Trigonal In3GaAl3P7 from first principles

This crystal was built from In3GaAl3As7 (R3m; itself made from AlAs by substitution) by replacing As by P.

Method
Structure relaxed by PBEsol in the program VASP. Also run on that structure: SCAN (VASP). Relaxed separately: the machine-learned potential MACE-MPA-0.

Computing times, on virtual CPUs of a shared server
Method | k-points | One run
PBEsol (VASP) | 7×7×1 | 4.4 min on 1 CPU
SCAN (VASP) | 7×7×1 | 29 min on 2 CPUs
MACE-MPA-0 | n/a | under 1 s on 1 CPU
One run is the wall time to compute the 14-atom cell from scratch, at fixed geometry with those k-points, plus any analysis of its bands, orbitals and charges, which differs between methods.

The formation energy's elemental references include orthorhombic P.

Structure
Trigonal, R3m (No. 160, hexagonal axes), with a = 3.986 Å, c = 68.535 Å
Al 3a (0, 0, 0.2821), 3a (0, 0, 0.8583), 3a (0, 0, 0.1464)
Ga 3a (0, 0, 0.5703)
P 3a (0, 0, 0.3164), 3a (0, 0, 0.6048), 3a (0, 0, 0.8929), 3a (0, 0, 0.1810), 3a (0, 0, 0.4691), 3a (0, 0, 0.7513), 3a (0, 0, 0.0339)
In 3a (0, 0, 0.9970), 3a (0, 0, 0.4320), 3a (0, 0, 0.7145)

Al has 4 P at 2.35 to 2.41 Å; In has 4 P at 2.49 to 2.55 Å; Ga has 4 P at 2.37 to 2.42 Å.

Stability
At 0 K, MACE-MPA-0 finds no imaginary vibration in a supercell of 56 atoms.

Properties
Property | Method and value
Band gap (eV) | PBEsol gives 0.93, SCAN gives 1.29
Formation energy (eV/atom) | PBEsol gives −0.361, MACE-MPA-0 gives −0.394
Volume per atom (Å³) | PBEsol gives 22.45, MACE-MPA-0 gives 23.18
Bulk modulus (GPa) | MACE-MPA-0 gives 80
Harmonic-mean electron mass (m_e) | PBEsol gives 0.144
Harmonic-mean hole mass (m_e) | PBEsol gives 0.29

In PBEsol the gap is direct; the valence edge is mainly P p; the conduction edge is mainly Ga s and P s.